Relaxed structures: AlS

Hydrostatic pressure was applied to AlS. The atoms and the lattice relaxed at each pressure.

AlS (P63/mmc), relaxed in optPBE-vdW (VASP):
{"group": "P6_3/mmc", "cell": {"a": 3.602, "c": 16.06}, "sites": [["Al", "4e", 0, 0, 0.1692], ["S", "4f", "1/3", "2/3", 0.1033]]}

AlS (P63/mmc), relaxed in LDA (ABINIT):
{"group": "P6_3/mmc", "cell": {"a": 3.511, "c": 15.596}, "sites": [["Al", "4e", 0, 0, 0.1676], ["S", "4f", "1/3", "2/3", 0.0991]]}

AlS (P63/mmc), relaxed in r2SCAN+rVV10 (our DFT code):
{"group": "P6_3/mmc", "cell": {"a": 3.563, "c": 15.887}, "sites": [["Al", "4e", 0, 0, 0.1685], ["S", "4f", "1/3", "2/3", 0.1024]]}

AlS (P63/mmc), at 1.5 GPa, relaxed in HSE06+D3 (VASP):
{"group": "P6_3/mmc", "cell": {"a": 3.522, "c": 15.583}, "sites": [["Al", "4e", 0, 0, 0.1675], ["S", "4f", "1/3", "2/3", 0.0999]]}

AlS (P63/mmc), at 1.5 GPa, relaxed in rVV10 (VASP):
{"group": "P6_3/mmc", "cell": {"a": 3.584, "c": 15.337}, "sites": [["Al", "4e", 0, 0, 0.1659], ["S", "4f", "1/3", "2/3", 0.0969]]}

AlS (P63/mmc), at 1.5 GPa, relaxed in r2SCAN+D3(BJ) (our DFT code):
{"group": "P6_3/mmc", "cell": {"a": 3.533, "c": 15.399}, "sites": [["Al", "4e", 0, 0, 0.1665], ["S", "4f", "1/3", "2/3", 0.0984]]}

AlS (P63/mmc), at 1.5 GPa, relaxed in optPBE-vdW (VASP):
{"group": "P6_3/mmc", "cell": {"a": 3.574, "c": 15.561}, "sites": [["Al", "4e", 0, 0, 0.1671], ["S", "4f", "1/3", "2/3", 0.0988]]}

AlS (P63/mmc), at 1.5 GPa, relaxed in r2SCAN+rVV10 (our DFT code):
{"group": "P6_3/mmc", "cell": {"a": 3.539, "c": 15.424}, "sites": [["Al", "4e", 0, 0, 0.1665], ["S", "4f", "1/3", "2/3", 0.0983]]}

AlS (P63/mmc), at 1.5 GPa, relaxed in LDA (CP2K):
{"group": "P6_3/mmc", "cell": {"a": 3.484, "c": 15.101}, "sites": [["Al", "4e", 0, 0, 0.1657], ["S", "4f", "1/3", "2/3", 0.0945]]}

AlS (P63/mmc), at 3 GPa, relaxed in HSE06+D3 (VASP):
{"group": "P6_3/mmc", "cell": {"a": 3.499, "c": 15.25}, "sites": [["Al", "4e", 0, 0, 0.1662], ["S", "4f", "1/3", "2/3", 0.0968]]}

AlS (P63/mmc), at 3 GPa, relaxed in rVV10 (VASP):
{"group": "P6_3/mmc", "cell": {"a": 3.56, "c": 15.084}, "sites": [["Al", "4e", 0, 0, 0.165], ["S", "4f", "1/3", "2/3", 0.0947]]}

AlS (P63/mmc), at 3 GPa, relaxed in r2SCAN+D3(BJ) (our DFT code):
{"group": "P6_3/mmc", "cell": {"a": 3.511, "c": 15.12}, "sites": [["Al", "4e", 0, 0, 0.1655], ["S", "4f", "1/3", "2/3", 0.0958]]}

AlS (P63/mmc), at 3 GPa, relaxed in optPBE-vdW (VASP):
{"group": "P6_3/mmc", "cell": {"a": 3.549, "c": 15.256}, "sites": [["Al", "4e", 0, 0, 0.1659], ["S", "4f", "1/3", "2/3", 0.096]]}

AlS (P63/mmc), at 3 GPa, relaxed in r2SCAN+rVV10 (our DFT code):
{"group": "P6_3/mmc", "cell": {"a": 3.517, "c": 15.145}, "sites": [["Al", "4e", 0, 0, 0.1654], ["S", "4f", "1/3", "2/3", 0.0957]]}

AlS (P63/mmc), at 3 GPa, relaxed in LDA (CP2K):
{"group": "P6_3/mmc", "cell": {"a": 3.462, "c": 14.858}, "sites": [["Al", "4e", 0, 0, 0.1648], ["S", "4f", "1/3", "2/3", 0.0922]]}

AlS (P63/mmc), at 6 GPa, relaxed in HSE06+D3 (VASP):
{"group": "P6_3/mmc", "cell": {"a": 3.458, "c": 14.839}, "sites": [["Al", "4e", 0, 0, 0.1647], ["S", "4f", "1/3", "2/3", 0.0928]]}

AlS (P63/mmc), at 6 GPa, relaxed in rVV10 (VASP):
{"group": "P6_3/mmc", "cell": {"a": 3.517, "c": 14.736}, "sites": [["Al", "4e", 0, 0, 0.1639], ["S", "4f", "1/3", "2/3", 0.0915]]}

AlS (P63/mmc), at 6 GPa, relaxed in r2SCAN+D3(BJ) (our DFT code):
{"group": "P6_3/mmc", "cell": {"a": 3.471, "c": 14.756}, "sites": [["Al", "4e", 0, 0, 0.1642], ["S", "4f", "1/3", "2/3", 0.0924]]}

AlS (P63/mmc), at 6 GPa, relaxed in optPBE-vdW (VASP):
{"group": "P6_3/mmc", "cell": {"a": 3.505, "c": 14.86}, "sites": [["Al", "4e", 0, 0, 0.1646], ["S", "4f", "1/3", "2/3", 0.0924]]}

AlS (P63/mmc), at 6 GPa, relaxed in LDA (ABINIT):
{"group": "P6_3/mmc", "cell": {"a": 3.426, "c": 14.536}, "sites": [["Al", "4e", 0, 0, 0.1635], ["S", "4f", "1/3", "2/3", 0.0889]]}

AlS (P63/mmc), at 6 GPa, relaxed in r2SCAN+rVV10 (our DFT code):
{"group": "P6_3/mmc", "cell": {"a": 3.477, "c": 14.779}, "sites": [["Al", "4e", 0, 0, 0.1641], ["S", "4f", "1/3", "2/3", 0.0923]]}
